Relaxed structures: MgYAu2

In MgYAu2, every Au atom was replaced by Cu, Zn or Pt. Each began in the structure of MgYAu2, and the atoms and the lattice relaxed within its symmetry.

MgYAu2 (Fm-3m), relaxed in TM (VASP):
{"group": "Fm-3m", "cell": {"a": 6.853}, "sites": [["Au", "8c", 0.25, 0.25, 0.25], ["Mg", "4b", 0, 0, 0.5], ["Y", "4a", 0, 0, 0]]}

MgYAu2 (Fm-3m), relaxed in SCAN (GPAW):
{"group": "Fm-3m", "cell": {"a": 6.849}, "sites": [["Au", "8c", 0.25, 0.25, 0.25], ["Mg", "4b", 0, 0, 0.5], ["Y", "4a", 0, 0, 0]]}

MgYAu2 (Fm-3m), relaxed in HISS (our DFT code):
{"group": "Fm-3m", "cell": {"a": 6.922}, "sites": [["Au", "8c", 0.25, 0.25, 0.25], ["Mg", "4b", 0, 0, 0.5], ["Y", "4a", 0, 0, 0]]}

MgYCu2 (Fm-3m), relaxed in TM (VASP):
{"group": "Fm-3m", "cell": {"a": 6.57}, "sites": [["Cu", "8c", 0.25, 0.25, 0.25], ["Mg", "4b", 0, 0, 0.5], ["Y", "4a", 0, 0, 0]]}

MgYCu2 (Fm-3m), relaxed in SCAN (GPAW):
{"group": "Fm-3m", "cell": {"a": 6.597}, "sites": [["Cu", "8c", 0.25, 0.25, 0.25], ["Mg", "4b", 0, 0, 0.5], ["Y", "4a", 0, 0, 0]]}

MgYCu2 (Fm-3m), relaxed in HISS (our DFT code):
{"group": "Fm-3m", "cell": {"a": 6.692}, "sites": [["Cu", "8c", 0.25, 0.25, 0.25], ["Mg", "4b", 0, 0, 0.5], ["Y", "4a", 0, 0, 0]]}

MgYZn2 (Fm-3m), relaxed in r2SCAN (our DFT code):
{"group": "Fm-3m", "cell": {"a": 6.788}, "sites": [["Mg", "4b", 0, 0, 0.5], ["Y", "4a", 0, 0, 0], ["Zn", "8c", 0.25, 0.25, 0.25]]}

MgYZn2 (Fm-3m), relaxed in PBEsol (our DFT code):
{"group": "Fm-3m", "cell": {"a": 6.73}, "sites": [["Mg", "4b", 0, 0, 0.5], ["Y", "4a", 0, 0, 0], ["Zn", "8c", 0.25, 0.25, 0.25]]}

MgYZn2 (Fm-3m), relaxed in LDA (VASP):
{"group": "Fm-3m", "cell": {"a": 6.644}, "sites": [["Mg", "4b", 0, 0, 0.5], ["Y", "4a", 0, 0, 0], ["Zn", "8c", 0.25, 0.25, 0.25]]}

MgYZn2 (Fm-3m), relaxed in TM (VASP):
{"group": "Fm-3m", "cell": {"a": 6.735}, "sites": [["Mg", "4b", 0, 0, 0.5], ["Y", "4a", 0, 0, 0], ["Zn", "8c", 0.25, 0.25, 0.25]]}

MgYZn2 (Fm-3m), relaxed in SCAN (GPAW):
{"group": "Fm-3m", "cell": {"a": 6.767}, "sites": [["Mg", "4b", 0, 0, 0.5], ["Y", "4a", 0, 0, 0], ["Zn", "8c", 0.25, 0.25, 0.25]]}

MgYZn2 (Fm-3m), relaxed in HSE06 (our DFT code):
{"group": "Fm-3m", "cell": {"a": 6.841}, "sites": [["Mg", "4b", 0, 0, 0.5], ["Y", "4a", 0, 0, 0], ["Zn", "8c", 0.25, 0.25, 0.25]]}

MgYZn2 (Fm-3m), relaxed in HISS (our DFT code):
{"group": "Fm-3m", "cell": {"a": 6.833}, "sites": [["Mg", "4b", 0, 0, 0.5], ["Y", "4a", 0, 0, 0], ["Zn", "8c", 0.25, 0.25, 0.25]]}

MgYPt2 (Fm-3m), relaxed in TM (VASP):
{"group": "Fm-3m", "cell": {"a": 6.653}, "sites": [["Mg", "4b", 0, 0, 0.5], ["Pt", "8c", 0.25, 0.25, 0.25], ["Y", "4a", 0, 0, 0]]}

MgYPt2 (Fm-3m), relaxed in SCAN (GPAW):
{"group": "Fm-3m", "cell": {"a": 6.631}, "sites": [["Mg", "4b", 0, 0, 0.5], ["Pt", "8c", 0.25, 0.25, 0.25], ["Y", "4a", 0, 0, 0]]}

MgYPt2 (Fm-3m), relaxed in HSE06 (our DFT code):
{"group": "Fm-3m", "cell": {"a": 6.694}, "sites": [["Mg", "4b", 0, 0, 0.5], ["Pt", "8c", 0.25, 0.25, 0.25], ["Y", "4a", 0, 0, 0]]}

MgYPt2 (Fm-3m), relaxed in HISS (our DFT code):
{"group": "Fm-3m", "cell": {"a": 6.691}, "sites": [["Mg", "4b", 0, 0, 0.5], ["Pt", "8c", 0.25, 0.25, 0.25], ["Y", "4a", 0, 0, 0]]}

MgYCu2 (Fm-3m), held on the lattice of MgYAu2, relaxed in r2SCAN (our DFT code):
{"group": "Fm-3m", "cell": {"a": 6.895}, "sites": [["Cu", "8c", 0.25, 0.25, 0.25], ["Mg", "4b", 0, 0, 0.5], ["Y", "4a", 0, 0, 0]]}

MgYCu2 (Fm-3m), held on the lattice of MgYAu2, relaxed in PBEsol (our DFT code):
{"group": "Fm-3m", "cell": {"a": 6.839}, "sites": [["Cu", "8c", 0.25, 0.25, 0.25], ["Mg", "4b", 0, 0, 0.5], ["Y", "4a", 0, 0, 0]]}

MgYCu2 (Fm-3m), held on the lattice of MgYAu2, relaxed in LDA (VASP):
{"group": "Fm-3m", "cell": {"a": 6.775}, "sites": [["Cu", "8c", 0.25, 0.25, 0.25], ["Mg", "4b", 0, 0, 0.5], ["Y", "4a", 0, 0, 0]]}

MgYCu2 (Fm-3m), held on the lattice of MgYAu2, relaxed in TM (VASP):
{"group": "Fm-3m", "cell": {"a": 6.853}, "sites": [["Cu", "8c", 0.25, 0.25, 0.25], ["Mg", "4b", 0, 0, 0.5], ["Y", "4a", 0, 0, 0]]}

MgYCu2 (Fm-3m), held on the lattice of MgYAu2, relaxed in SCAN (GPAW):
{"group": "Fm-3m", "cell": {"a": 6.849}, "sites": [["Cu", "8c", 0.25, 0.25, 0.25], ["Mg", "4b", 0, 0, 0.5], ["Y", "4a", 0, 0, 0]]}

MgYCu2 (Fm-3m), held on the lattice of MgYAu2, relaxed in HSE06 (our DFT code):
{"group": "Fm-3m", "cell": {"a": 6.918}, "sites": [["Cu", "8c", 0.25, 0.25, 0.25], ["Mg", "4b", 0, 0, 0.5], ["Y", "4a", 0, 0, 0]]}

MgYCu2 (Fm-3m), held on the lattice of MgYAu2, relaxed in HISS (our DFT code):
{"group": "Fm-3m", "cell": {"a": 6.922}, "sites": [["Cu", "8c", 0.25, 0.25, 0.25], ["Mg", "4b", 0, 0, 0.5], ["Y", "4a", 0, 0, 0]]}
